SrNiAs2 (Cmcm)

The starting structure is a calculated one, made by putting other elements into a structure from the Materials Project or the Crystallography Open Database and relaxing it with the learned potential PET-OMat.

How was it computed?
We optimised the atoms and lattice with plane-wave r2SCAN in our DFT code, keeping the symmetry. We then ran the hybrid HSE06 (our DFT code) on the result. For comparison we relaxed it with PBEsol (our DFT code).

Computing times, on virtual CPUs of a shared AMD EPYC server
Method | k-points | One run
r2SCAN (our DFT code) | 8×8×8 | 2.1 min on 1 CPU
r2SCAN (VASP) | 8×8×8 | not given
PBEsol (our DFT code) | 8×8×8 | 92 s on 1 CPU
r2SCAN-L (VASP) | 8×8×8 | not given
rMS-RPBEl (VASP) | 8×8×8 | not given
r2SCAN (our DFT code, second run) | 8×8×8 | 96 s on 1 CPU
HSE06 (our DFT code) | 8×8×8 | 2.2 min on 12 CPUs
PBEsol+DMFT (w2dynamics) | 8×8×8 | not given
One run is the wall time to compute the 8-atom cell from scratch, at fixed geometry with those k-points, plus any analysis of its bands, orbitals and charges, which differs between methods. DMFT's k-points and times are for primitive cells, which can have fewer atoms, and one run covers its bands and all the iterations of its loop.

The properties listed below are for a state with no moment on Ni. HSE06 tends to make a metal's bands too wide and its moments too large, so a GGA is often nearer to measurement. The density of states is a broadened average over interpolated bands, and can be 20% or more from the value at the Fermi level itself.

Where are the atoms?
The crystal is orthorhombic (Cmcm). Its primitive cell in JSON:
{"lattice_angstrom": [[4.4297, 0.0, 0.0], [0.0, 0.0, 4.4127], [2.2149, -8.1798, 0.0]], "species": ["Ni", "Ni", "As", "As", "As", "As", "Sr", "Sr"], "fractional": [[0.3118, 0.75, 0.3764], [0.6882, 0.25, 0.6236], [0.456, 0.75, 0.088], [0.544, 0.25, 0.912], [0.749, 0.75, 0.502], [0.251, 0.25, 0.498], [0.1056, 0.75, 0.7888], [0.8944, 0.25, 0.2112]]}

What does the calculation predict?
Formation energy (eV/atom): r2SCAN gives −0.818, PBEsol gives −0.771
Volume per atom (Å³): r2SCAN gives 19.99, PBEsol gives 19.40
Bulk modulus (GPa): PBEsol gives 82
Density of states at E_F (states/eV per atom): r2SCAN gives 0.32, HSE06 gives 0.25, PBEsol gives 0.32

It has no band gap in r2SCAN, and the states at the Fermi level are mainly As p and Ni d. It has none in HSE06 either. With 11×10×11 k-points in place of 8×8×8, r2SCAN gives a density of states at E_F of 0.36 states/eV per atom. Dynamical mean-field theory (PBEsol+DMFT in w2dynamics; U = 8.5 eV and J = 0.93 eV on Ni d; a static U of 2 eV on As p) describes the paramagnet at 600 K. Such results depend on U and J, and some true Mott insulators stay metals. The paramagnet is a Fermi liquid. It has a mass enhancement of 1.2 and no large unscreened d moment.

What is known of its stability?
At 0 K, PBEsol finds no imaginary vibration at the zone centre.